Crystal record: Li2CaI4 (P-42m)

Li2CaI4 was modelled from Cu2HgI4 (P-42m) by replacing Cu by Li, then replacing Hg by Ca.

PBE: plane-wave DFT (ABINIT), gave the structure
HSE06: hybrid DFT (VASP), at the PBE geometry
PET-OMAD-S: machine-learned potential, relaxed for itself
LAK: meta-GGA DFT (VASP), at the PBE geometry

Computing times, on virtual CPUs of a shared server
Method | k-points | One run
PBE (ABINIT) | 4×4×4 | 2.5 min on 2 CPUs
LAK (VASP) | 4×4×4 | not given
HSE06 (VASP) | 2×2×2 | not given
PET-OMAD-S | n/a | under 1 s on 1 CPU
One run is the wall time to compute the 7-atom cell from scratch, at fixed geometry with those k-points, plus any analysis of its bands, orbitals and charges, which differs between methods.

Spin-orbit coupling is left out of the properties listed below, though the crystal holds I. The formation energy's elemental references include the I2 molecule.

The crystal is tetragonal (P-42m). Its primitive cell in POSCAR format:
Li2CaI4
1.0
0 6.5281 0
-6.5281 0 0
0 0 6.8409
Li I Ca
2 4 1
Direct
0.5 0 0.5
0 0.5 0.5
0.2601 0.7399 0.2671
0.7399 0.2601 0.2671
0.7399 0.7399 0.7329
0.2601 0.2601 0.7329
0 0 0

Li has 4 I at 2.81 Å; Ca has 4 I at 3.02 Å.

At 0 K, PBE in the program VASP finds no imaginary vibration at the zone centre.

Property | Method and value
Band gap (eV) | PBE gives 4.05, HSE06 gives 5.05, LAK gives 4.47
Formation energy (eV/atom) | PBE gives −1.458, PET-OMAD-S gives −1.434
Volume per atom (Å³) | PBE gives 41.65, PET-OMAD-S gives 38.41
Bulk modulus (GPa) | PET-OMAD-S gives 10
Harmonic-mean electron mass (m_e) | PBE gives 0.413
Harmonic-mean hole mass (m_e) | PBE gives 1.75
Highest TO phonon at Γ (cm⁻¹) | PET-OMAD-S gives 296

In PBE the gap is indirect; the valence edge is mainly I p.